Relaxed structures: Ga3NPAs

In Ga3NPAs, one As atom in 8 (site 1 of 2) was replaced by Si, S or Sb. All runs used one cell of 48 atoms, in which the atoms and the lattice relaxed.

Ga3NPAs (P3m1), relaxed in r2SCAN (our DFT code):
{"group": "P3m1", "cell": {"a": 3.701, "c": 18.126}, "sites": [["As", "1a", 0, 0, 0.3973], ["As", "1c", "2/3", "1/3", 0.8553], ["Ga", "1a", 0, 0, 0.1667], ["Ga", "1a", 0, 0, 0.5326], ["Ga", "1a", 0, 0, 0.8], ["Ga", "1c", "2/3", "1/3", 0.3437], ["Ga", "1c", "2/3", "1/3", 0.665], ["Ga", "1c", "2/3", "1/3", 0.9895], ["N", "1a", 0, 0, 0.692], ["N", "1c", "2/3", "1/3", 0.5591], ["P", "1a", 0, 0, 0.0366], ["P", "1c", "2/3", "1/3", 0.2141]]}

Ga3NPAs (P3m1), relaxed in PBEsol (our DFT code):
{"group": "P3m1", "cell": {"a": 3.69, "c": 18.137}, "sites": [["As", "1a", 0, 0, 0.398], ["As", "1b", "1/3", "2/3", 0.8556], ["Ga", "1a", 0, 0, 0.1664], ["Ga", "1a", 0, 0, 0.5338], ["Ga", "1a", 0, 0, 0.7994], ["Ga", "1b", "1/3", "2/3", 0.3431], ["Ga", "1b", "1/3", "2/3", 0.6651], ["Ga", "1b", "1/3", "2/3", 0.9894], ["N", "1a", 0, 0, 0.6918], ["N", "1b", "1/3", "2/3", 0.5587], ["P", "1a", 0, 0, 0.0368], ["P", "1b", "1/3", "2/3", 0.214]]}

Ga3NPAs (P3m1), relaxed in vdW-DF3-opt1 (Quantum ESPRESSO):
{"group": "P3m1", "cell": {"a": 3.701, "c": 18.21}, "sites": [["As", "1a", 0, 0, 0.3974], ["As", "1c", "2/3", "1/3", 0.8561], ["Ga", "1a", 0, 0, 0.1664], ["Ga", "1a", 0, 0, 0.5331], ["Ga", "1a", 0, 0, 0.7999], ["Ga", "1c", "2/3", "1/3", 0.3427], ["Ga", "1c", "2/3", "1/3", 0.665], ["Ga", "1c", "2/3", "1/3", 0.9899], ["N", "1a", 0, 0, 0.6922], ["N", "1c", "2/3", "1/3", 0.5586], ["P", "1a", 0, 0, 0.037], ["P", "1c", "2/3", "1/3", 0.2138]]}

Ga3NPAs (P3m1), relaxed in r2SCAN+rVV10 (our DFT code):
{"group": "P3m1", "cell": {"a": 3.687, "c": 18.082}, "sites": [["As", "1a", 0, 0, 0.3977], ["As", "1b", "1/3", "2/3", 0.8553], ["Ga", "1a", 0, 0, 0.1666], ["Ga", "1a", 0, 0, 0.5329], ["Ga", "1a", 0, 0, 0.7999], ["Ga", "1b", "1/3", "2/3", 0.3436], ["Ga", "1b", "1/3", "2/3", 0.6651], ["Ga", "1b", "1/3", "2/3", 0.9893], ["N", "1a", 0, 0, 0.6917], ["N", "1b", "1/3", "2/3", 0.559], ["P", "1a", 0, 0, 0.0366], ["P", "1b", "1/3", "2/3", 0.2142]]}

Si substituting for As (site 1 of 2) in Ga3NPAs (P3m1), 1 in 8, spin-polarized, relaxed in r2SCAN (our DFT code):
{"group": "P3m1", "cell": {"a": 7.369, "c": 18.2}, "sites": [["As", "1c", "2/3", "1/3", 0.6024], ["As", "3d", 0.0031, 0.5016, 0.144], ["As", "3d", 0.1667, 0.3334, 0.6023], ["Ga", "1a", 0, 0, 0.0126], ["Ga", "1a", 0, 0, 0.3355], ["Ga", "1a", 0, 0, 0.6567], ["Ga", "1c", "2/3", "1/3", 0.1993], ["Ga", "1c", "2/3", "1/3", 0.4678], ["Ga", "1c", "2/3", "1/3", 0.8336], ["Ga", "3d", 0.0006, 0.5003, 0.3353], ["Ga", "3d", 0.0016, 0.5008, 0.0096], ["Ga", "3d", 0.1624, 0.3247, 0.2017], ["Ga", "3d", 0.1666, 0.3332, 0.4675], ["Ga", "3d", 0.1668, 0.3336, 0.8331], ["Ga", "3d", 0.5, 0.0001, 0.6567], ["N", "1a", 0, 0, 0.4411], ["N", "1c", "2/3", "1/3", 0.3071], ["N", "3d", 0.1676, 0.3352, 0.3092], ["N", "3d", 0.5004, 0.0008, 0.441], ["P", "1a", 0, 0, 0.7854], ["P", "1c", "2/3", "1/3", 0.9633], ["P", "3d", 0.1657, 0.3315, 0.9623], ["P", "3d", 0.5001, 0.0003, 0.7854], ["Si", "1a", 0, 0, 0.1427]]}

Si substituting for As (site 1 of 2) in Ga3NPAs (P3m1), 1 in 8, spin-polarized, relaxed in PBEsol (our DFT code):
{"group": "P3m1", "cell": {"a": 7.344, "c": 18.217}, "sites": [["As", "1c", "2/3", "1/3", 0.6015], ["As", "3d", 0.0039, 0.5019, 0.1439], ["As", "3d", 0.1667, 0.3334, 0.6015], ["Ga", "1a", 0, 0, 0.0128], ["Ga", "1a", 0, 0, 0.3351], ["Ga", "1a", 0, 0, 0.6576], ["Ga", "1c", "2/3", "1/3", 0.1995], ["Ga", "1c", "2/3", "1/3", 0.4661], ["Ga", "1c", "2/3", "1/3", 0.8344], ["Ga", "3d", 0.0003, 0.5002, 0.335], ["Ga", "3d", 0.0017, 0.5009, 0.0101], ["Ga", "3d", 0.1619, 0.3238, 0.2022], ["Ga", "3d", 0.1666, 0.3331, 0.4658], ["Ga", "3d", 0.1668, 0.3337, 0.8338], ["Ga", "3d", 0.5001, 0.0001, 0.6576], ["N", "1a", 0, 0, 0.4413], ["N", "1c", "2/3", "1/3", 0.3071], ["N", "3d", 0.1676, 0.3353, 0.3093], ["N", "3d", 0.5005, 0.001, 0.4412], ["P", "1a", 0, 0, 0.7857], ["P", "1c", "2/3", "1/3", 0.9635], ["P", "3d", 0.1657, 0.3314, 0.9623], ["P", "3d", 0.5002, 0.0004, 0.7857], ["Si", "1a", 0, 0, 0.1424]]}

Si substituting for As (site 1 of 2) in Ga3NPAs (P3m1), 1 in 8, spin-polarized, relaxed in r2SCAN+rVV10 (our DFT code):
{"group": "P3m1", "cell": {"a": 7.341, "c": 18.155}, "sites": [["As", "1c", "2/3", "1/3", 0.602], ["As", "3d", 0.0034, 0.5017, 0.1441], ["As", "3d", 0.1667, 0.3334, 0.6019], ["Ga", "1a", 0, 0, 0.0128], ["Ga", "1a", 0, 0, 0.3353], ["Ga", "1a", 0, 0, 0.6568], ["Ga", "1c", "2/3", "1/3", 0.1993], ["Ga", "1c", "2/3", "1/3", 0.4674], ["Ga", "1c", "2/3", "1/3", 0.8338], ["Ga", "3d", 0.0005, 0.5002, 0.3352], ["Ga", "3d", 0.0017, 0.5008, 0.0099], ["Ga", "3d", 0.1622, 0.3245, 0.2018], ["Ga", "3d", 0.1666, 0.3332, 0.4671], ["Ga", "3d", 0.1668, 0.3336, 0.8333], ["Ga", "3d", 0.5, 0.0001, 0.6568], ["N", "1a", 0, 0, 0.4411], ["N", "1c", "2/3", "1/3", 0.3073], ["N", "3d", 0.1676, 0.3352, 0.3095], ["N", "3d", 0.5004, 0.0009, 0.441], ["P", "1a", 0, 0, 0.7853], ["P", "1c", "2/3", "1/3", 0.9634], ["P", "3d", 0.1657, 0.3315, 0.9623], ["P", "3d", 0.5002, 0.0003, 0.7853], ["Si", "1a", 0, 0, 0.1428]]}

Si substituting for As (site 1 of 2) in Ga3NPAs (P3m1), 1 in 8, spin-polarized, relaxed in HSE06 (our DFT code):
{"group": "P3m1", "cell": {"a": 7.376, "c": 18.23}, "sites": [["As", "1c", "2/3", "1/3", 0.6017], ["As", "3d", 0.0036, 0.5018, 0.1445], ["As", "3d", 0.1667, 0.3334, 0.6016], ["Ga", "1a", 0, 0, 0.0125], ["Ga", "1a", 0, 0, 0.3356], ["Ga", "1a", 0, 0, 0.6565], ["Ga", "1c", "2/3", "1/3", 0.2002], ["Ga", "1c", "2/3", "1/3", 0.4668], ["Ga", "1c", "2/3", "1/3", 0.8335], ["Ga", "3d", 0.0006, 0.5003, 0.3355], ["Ga", "3d", 0.0017, 0.5008, 0.0098], ["Ga", "3d", 0.162, 0.3241, 0.2027], ["Ga", "3d", 0.1666, 0.3331, 0.4664], ["Ga", "3d", 0.1668, 0.3336, 0.833], ["Ga", "3d", 0.5, 0.0001, 0.6565], ["N", "1a", 0, 0, 0.4411], ["N", "1c", "2/3", "1/3", 0.3076], ["N", "3d", 0.1675, 0.3351, 0.3098], ["N", "3d", 0.5004, 0.0009, 0.441], ["P", "1a", 0, 0, 0.7852], ["P", "1c", "2/3", "1/3", 0.9634], ["P", "3d", 0.1658, 0.3315, 0.9623], ["P", "3d", 0.5002, 0.0003, 0.7852], ["Si", "1a", 0, 0, 0.1429]]}

S substituting for As (site 1 of 2) in Ga3NPAs (P3m1), 1 in 8, spin-polarized, relaxed in r2SCAN (our DFT code):
{"group": "P3m1", "cell": {"a": 7.403, "c": 18.165}, "sites": [["As", "1c", "2/3", "1/3", 0.6038], ["As", "3d", 0.1667, 0.3334, 0.6031], ["As", "3d", 0.502, 0.004, 0.1436], ["Ga", "1a", 0, 0, 0.0094], ["Ga", "1a", 0, 0, 0.3352], ["Ga", "1a", 0, 0, 0.6558], ["Ga", "1c", "2/3", "1/3", 0.2021], ["Ga", "1c", "2/3", "1/3", 0.4681], ["Ga", "1c", "2/3", "1/3", 0.832], ["Ga", "3d", 0.0007, 0.5003, 0.6562], ["Ga", "3d", 0.1662, 0.3323, 0.8332], ["Ga", "3d", 0.1667, 0.3334, 0.4676], ["Ga", "3d", 0.1692, 0.3384, 0.2006], ["Ga", "3d", 0.5012, 0.0023, 0.0101], ["Ga", "3d", 0.5019, 0.0039, 0.3355], ["N", "1a", 0, 0, 0.4412], ["N", "1c", "2/3", "1/3", 0.3082], ["N", "3d", 0.0009, 0.5004, 0.4413], ["N", "3d", 0.1637, 0.3273, 0.306], ["P", "1a", 0, 0, 0.786], ["P", "1c", "2/3", "1/3", 0.962], ["P", "3d", 0.0009, 0.5004, 0.7864], ["P", "3d", 0.167, 0.3339, 0.9644], ["S", "1a", 0, 0, 0.1445]]}

S substituting for As (site 1 of 2) in Ga3NPAs (P3m1), 1 in 8, spin-polarized, relaxed in PBEsol (our DFT code):
{"group": "P3m1", "cell": {"a": 7.386, "c": 18.146}, "sites": [["As", "1c", "2/3", "1/3", 0.6035], ["As", "3d", 0.1667, 0.3335, 0.6028], ["As", "3d", 0.5023, 0.0046, 0.1434], ["Ga", "1a", 0, 0, 0.0102], ["Ga", "1a", 0, 0, 0.3351], ["Ga", "1a", 0, 0, 0.6559], ["Ga", "1c", "2/3", "1/3", 0.2027], ["Ga", "1c", "2/3", "1/3", 0.4676], ["Ga", "1c", "2/3", "1/3", 0.8318], ["Ga", "3d", 0.0007, 0.5004, 0.6564], ["Ga", "3d", 0.166, 0.332, 0.8334], ["Ga", "3d", 0.1668, 0.3336, 0.4672], ["Ga", "3d", 0.1692, 0.3383, 0.2007], ["Ga", "3d", 0.5012, 0.0024, 0.01], ["Ga", "3d", 0.5015, 0.0031, 0.3352], ["N", "1a", 0, 0, 0.4414], ["N", "1c", "2/3", "1/3", 0.3089], ["N", "3d", 0.0011, 0.5006, 0.4414], ["N", "3d", 0.164, 0.3279, 0.3064], ["P", "1a", 0, 0, 0.7858], ["P", "1c", "2/3", "1/3", 0.9616], ["P", "3d", 0.0012, 0.5006, 0.7864], ["P", "3d", 0.1668, 0.3336, 0.9643], ["S", "1a", 0, 0, 0.1448]]}

S substituting for As (site 1 of 2) in Ga3NPAs (P3m1), 1 in 8, spin-polarized, relaxed in r2SCAN+rVV10 (our DFT code):
{"group": "P3m1", "cell": {"a": 7.377, "c": 18.119}, "sites": [["As", "1c", "2/3", "1/3", 0.6035], ["As", "3d", 0.1667, 0.3334, 0.6029], ["As", "3d", 0.5021, 0.0042, 0.1435], ["Ga", "1a", 0, 0, 0.0098], ["Ga", "1a", 0, 0, 0.3352], ["Ga", "1a", 0, 0, 0.6557], ["Ga", "1c", "2/3", "1/3", 0.2024], ["Ga", "1c", "2/3", "1/3", 0.468], ["Ga", "1c", "2/3", "1/3", 0.8319], ["Ga", "3d", 0.0007, 0.5003, 0.6562], ["Ga", "3d", 0.1661, 0.3322, 0.8333], ["Ga", "3d", 0.1667, 0.3335, 0.4675], ["Ga", "3d", 0.1692, 0.3384, 0.2007], ["Ga", "3d", 0.5012, 0.0024, 0.0101], ["Ga", "3d", 0.5017, 0.0034, 0.3355], ["N", "1a", 0, 0, 0.4414], ["N", "1c", "2/3", "1/3", 0.3086], ["N", "3d", 0.001, 0.5005, 0.4414], ["N", "3d", 0.1639, 0.3277, 0.3062], ["P", "1a", 0, 0, 0.7858], ["P", "1c", "2/3", "1/3", 0.9618], ["P", "3d", 0.001, 0.5005, 0.7863], ["P", "3d", 0.1669, 0.3338, 0.9643], ["S", "1a", 0, 0, 0.1446]]}

Sb substituting for As (site 1 of 2) in Ga3NPAs (P3m1), 1 in 8, relaxed in r2SCAN (our DFT code):
{"group": "P3m1", "cell": {"a": 7.427, "c": 18.246}, "sites": [["As", "1c", "2/3", "1/3", 0.6029], ["As", "3d", 0.1664, 0.3327, 0.6033], ["As", "3d", 0.5001, 0.0001, 0.1448], ["Ga", "1a", 0, 0, 0.3368], ["Ga", "1a", 0, 0, 0.6564], ["Ga", "1a", 0, 0, 0.9985], ["Ga", "1c", "2/3", "1/3", 0.2015], ["Ga", "1c", "2/3", "1/3", 0.4689], ["Ga", "1c", "2/3", "1/3", 0.8327], ["Ga", "3d", 0.0001, 0.5, 0.3378], ["Ga", "3d", 0.0004, 0.5002, 0.0099], ["Ga", "3d", 0.1664, 0.3328, 0.4687], ["Ga", "3d", 0.168, 0.336, 0.8306], ["Ga", "3d", 0.1721, 0.3443, 0.2039], ["Ga", "3d", 0.5002, 0.0005, 0.6552], ["N", "1a", 0, 0, 0.4421], ["N", "1c", "2/3", "1/3", 0.3084], ["N", "3d", 0.1685, 0.337, 0.3102], ["N", "3d", 0.5006, 0.0011, 0.4429], ["P", "1a", 0, 0, 0.7858], ["P", "1c", "2/3", "1/3", 0.9633], ["P", "3d", 0.1693, 0.3386, 0.9601], ["P", "3d", 0.5008, 0.0016, 0.7843], ["Sb", "1a", 0, 0, 0.1392]]}

Sb substituting for As (site 1 of 2) in Ga3NPAs (P3m1), 1 in 8, relaxed in PBEsol (our DFT code):
{"group": "P3m1", "cell": {"a": 7.409, "c": 18.229}, "sites": [["As", "1c", "2/3", "1/3", 0.6025], ["As", "3d", 0.1662, 0.3325, 0.603], ["As", "3d", 0.5, 0, 0.1448], ["Ga", "1a", 0, 0, 0.3365], ["Ga", "1a", 0, 0, 0.657], ["Ga", "1a", 0, 0, 0.9978], ["Ga", "1c", "2/3", "1/3", 0.2018], ["Ga", "1c", "2/3", "1/3", 0.4685], ["Ga", "1c", "2/3", "1/3", 0.833], ["Ga", "3d", 0.0002, 0.5001, 0.0102], ["Ga", "3d", 0.1663, 0.3327, 0.4683], ["Ga", "3d", 0.1682, 0.3365, 0.8307], ["Ga", "3d", 0.1717, 0.3435, 0.2042], ["Ga", "3d", 0.5001, 0.0002, 0.3376], ["Ga", "3d", 0.5002, 0.0004, 0.6554], ["N", "1a", 0, 0, 0.4422], ["N", "1c", "2/3", "1/3", 0.3089], ["N", "3d", 0.1682, 0.3364, 0.3106], ["N", "3d", 0.5005, 0.0011, 0.443], ["P", "1a", 0, 0, 0.7861], ["P", "1c", "2/3", "1/3", 0.9633], ["P", "3d", 0.1697, 0.3395, 0.96], ["P", "3d", 0.501, 0.0019, 0.7842], ["Sb", "1a", 0, 0, 0.1385]]}

Sb substituting for As (site 1 of 2) in Ga3NPAs (P3m1), 1 in 8, relaxed in vdW-DF3-opt1 (Quantum ESPRESSO):
{"group": "P3m1", "cell": {"a": 7.43, "c": 18.3}, "sites": [["As", "1c", "2/3", "1/3", 0.6029], ["As", "3d", 0.0002, 0.5001, 0.1444], ["As", "3d", 0.1663, 0.3325, 0.6034], ["Ga", "1a", 0, 0, 0.3366], ["Ga", "1a", 0, 0, 0.6573], ["Ga", "1a", 0, 0, 0.998], ["Ga", "1c", "2/3", "1/3", 0.2012], ["Ga", "1c", "2/3", "1/3", 0.469], ["Ga", "1c", "2/3", "1/3", 0.833], ["Ga", "3d", 0.0003, 0.5002, 0.0097], ["Ga", "3d", 0.1663, 0.3327, 0.4688], ["Ga", "3d", 0.1682, 0.3364, 0.8308], ["Ga", "3d", 0.1715, 0.343, 0.2038], ["Ga", "3d", 0.5002, 0.0004, 0.3376], ["Ga", "3d", 0.5002, 0.0004, 0.6558], ["N", "1a", 0, 0, 0.4424], ["N", "1c", "2/3", "1/3", 0.3083], ["N", "3d", 0.1681, 0.3362, 0.3102], ["N", "3d", 0.5005, 0.0011, 0.4431], ["P", "1a", 0, 0, 0.7863], ["P", "1c", "2/3", "1/3", 0.9631], ["P", "3d", 0.1695, 0.3391, 0.9599], ["P", "3d", 0.5009, 0.0018, 0.7845], ["Sb", "1a", 0, 0, 0.1383]]}

Sb substituting for As (site 1 of 2) in Ga3NPAs (P3m1), 1 in 8, relaxed in r2SCAN+rVV10 (our DFT code):
{"group": "P3m1", "cell": {"a": 7.4, "c": 18.203}, "sites": [["As", "1c", "2/3", "1/3", 0.6026], ["As", "3d", 0.1663, 0.3326, 0.603], ["As", "3d", 0.5, 0, 0.1448], ["Ga", "1a", 0, 0, 0.3367], ["Ga", "1a", 0, 0, 0.6565], ["Ga", "1a", 0, 0, 0.9983], ["Ga", "1c", "2/3", "1/3", 0.2015], ["Ga", "1c", "2/3", "1/3", 0.4688], ["Ga", "1c", "2/3", "1/3", 0.8329], ["Ga", "3d", 0.0004, 0.5002, 0.0101], ["Ga", "3d", 0.1664, 0.3328, 0.4686], ["Ga", "3d", 0.1681, 0.3362, 0.8306], ["Ga", "3d", 0.172, 0.3439, 0.2041], ["Ga", "3d", 0.5001, 0.0002, 0.3377], ["Ga", "3d", 0.5002, 0.0004, 0.6552], ["N", "1a", 0, 0, 0.4422], ["N", "1c", "2/3", "1/3", 0.3086], ["N", "3d", 0.1683, 0.3367, 0.3104], ["N", "3d", 0.5006, 0.0011, 0.443], ["P", "1a", 0, 0, 0.7858], ["P", "1c", "2/3", "1/3", 0.9634], ["P", "3d", 0.1695, 0.339, 0.9601], ["P", "3d", 0.5009, 0.0018, 0.7842], ["Sb", "1a", 0, 0, 0.1389]]}
